Relaxed structures: TaSiC2

In TaSiC2, one C atom in 16 (next to 1 Si and 3 Ta) was replaced by N, P or As. All runs used one cell of 32 atoms, in which the atoms and the lattice relaxed.

N substituting for C (next to 1 Si and 3 Ta) in TaSiC2 (P3m1), 1 in 16, relaxed in PBEsol (VASP):
{"group": "P3m1", "cell": {"a": 6.405, "c": 10.89}, "sites": [["C", "1b", "1/3", "2/3", 0.0011], ["C", "1b", "1/3", "2/3", 0.4998], ["C", "1c", "2/3", "1/3", 0.728], ["C", "3d", 0.1667, 0.3334, 0.7286], ["C", "3d", 0.3328, 0.1664, 0.4997], ["C", "3d", 0.335, 0.1675, 0.0054], ["C", "3d", 0.5005, 0.001, 0.274], ["N", "1a", 0, 0, 0.2829], ["Si", "1a", 0, 0, 0.4498], ["Si", "1b", "1/3", "2/3", 0.6777], ["Si", "3d", 0, 0.5, 0.4465], ["Si", "3d", 0.3333, 0.1666, 0.6779], ["Ta", "1b", "1/3", "2/3", 0.1881], ["Ta", "1c", "2/3", "1/3", 0.9261], ["Ta", "3d", 0.1655, 0.3309, 0.9264], ["Ta", "3d", 0.3286, 0.1643, 0.193]]}

P substituting for C (next to 1 Si and 3 Ta) in TaSiC2 (P3m1), 1 in 16, relaxed in PBEsol (VASP):
{"group": "P3m1", "cell": {"a": 6.442, "c": 11.134}, "sites": [["C", "1b", "1/3", "2/3", 0.0111], ["C", "1b", "1/3", "2/3", 0.5027], ["C", "1c", "2/3", "1/3", 0.7346], ["C", "3d", 0.0002, 0.5001, 0.2776], ["C", "3d", 0.1669, 0.3337, 0.7291], ["C", "3d", 0.3239, 0.162, 0.9904], ["C", "3d", 0.3392, 0.1696, 0.5085], ["P", "1a", 0, 0, 0.2799], ["Si", "1a", 0, 0, 0.4757], ["Si", "1b", "1/3", "2/3", 0.6772], ["Si", "3d", 0.3372, 0.1686, 0.6811], ["Si", "3d", 0.5001, 0.0002, 0.4488], ["Ta", "1b", "1/3", "2/3", 0.2009], ["Ta", "1c", "2/3", "1/3", 0.9285], ["Ta", "3d", 0.1714, 0.3429, 0.9218], ["Ta", "3d", 0.3693, 0.1847, 0.1752]]}

As substituting for C (next to 1 Si and 3 Ta) in TaSiC2 (P3m1), 1 in 16, relaxed in PBEsol (VASP):
{"group": "P3m1", "cell": {"a": 6.452, "c": 11.176}, "sites": [["As", "1a", 0, 0, 0.2834], ["C", "1b", "1/3", "2/3", 0.0115], ["C", "1b", "1/3", "2/3", 0.5025], ["C", "1c", "2/3", "1/3", 0.7355], ["C", "3d", 0.167, 0.334, 0.7289], ["C", "3d", 0.3232, 0.1616, 0.9884], ["C", "3d", 0.3407, 0.1704, 0.5099], ["C", "3d", 0.5003, 0.0006, 0.2771], ["Si", "1a", 0, 0, 0.4843], ["Si", "1b", "1/3", "2/3", 0.6768], ["Si", "3d", 0.3383, 0.1691, 0.6819], ["Si", "3d", 0.5001, 0.0001, 0.4485], ["Ta", "1b", "1/3", "2/3", 0.201], ["Ta", "1c", "2/3", "1/3", 0.9285], ["Ta", "3d", 0.1718, 0.3436, 0.9211], ["Ta", "3d", 0.3743, 0.1871, 0.1724]]}
